Relaxed structures: Mg2Hf2Ti

In Mg2Hf2Ti, every Ti atom was replaced by Sc, Mn, Zr or Nb. Each began in the structure of Mg2Hf2Ti, and the atoms and the lattice relaxed within its symmetry.

Mg2Hf2Ti (I4/mmm), relaxed in r2SCAN (VASP):
{"group": "I4/mmm", "cell": {"a": 3.018, "c": 23.186}, "sites": [["Hf", "4e", 0, 0, 0.4104], ["Mg", "4e", 0, 0, 0.1971], ["Ti", "2a", 0, 0, 0]]}

Mg2Hf2Ti (I4/mmm), relaxed in PBEsol (VASP):
{"group": "I4/mmm", "cell": {"a": 3.0, "c": 22.938}, "sites": [["Hf", "4e", 0, 0, 0.4111], ["Mg", "4e", 0, 0, 0.1964], ["Ti", "2a", 0, 0, 0]]}

Mg2Hf2Sc (I4/mmm), relaxed in PBEsol (VASP):
{"group": "I4/mmm", "cell": {"a": 3.117, "c": 22.22}, "sites": [["Hf", "4e", 0, 0, 0.4003], ["Mg", "4e", 0, 0, 0.2001], ["Sc", "2a", 0, 0, 0]]}

Mg2Hf2Mn (I4/mmm), relaxed in PBEsol (VASP):
{"group": "I4/mmm", "cell": {"a": 3.076, "c": 20.464}, "sites": [["Hf", "4e", 0, 0, 0.4254], ["Mg", "4e", 0, 0, 0.1937], ["Mn", "2a", 0, 0, 0]]}

Mg2Hf2Zr (I4/mmm), relaxed in PBEsol (VASP):
{"group": "I4/mmm", "cell": {"a": 3.118, "c": 22.402}, "sites": [["Hf", "4e", 0, 0, 0.4024], ["Mg", "4e", 0, 0, 0.1998], ["Zr", "2a", 0, 0, 0]]}

Mg2Hf2Nb (I4/mmm), unstable to distortion according to a learned potential, relaxed in PBEsol (VASP):
{"group": "I4/mmm", "cell": {"a": 2.985, "c": 23.401}, "sites": [["Hf", "4e", 0, 0, 0.4077], ["Mg", "4e", 0, 0, 0.1977], ["Nb", "2a", 0, 0, 0]]}

Mg2Hf2Sc (I4/mmm), held on the lattice of Mg2Hf2Ti, relaxed in r2SCAN (VASP):
{"group": "I4/mmm", "cell": {"a": 3.018, "c": 23.189}, "sites": [["Hf", "4e", 0, 0, 0.3987], ["Mg", "4e", 0, 0, 0.201], ["Sc", "2a", 0, 0, 0]]}

Mg2Hf2Sc (I4/mmm), held on the lattice of Mg2Hf2Ti, relaxed in PBEsol (VASP):
{"group": "I4/mmm", "cell": {"a": 3.0, "c": 22.938}, "sites": [["Hf", "4e", 0, 0, 0.4008], ["Mg", "4e", 0, 0, 0.1999], ["Sc", "2a", 0, 0, 0]]}
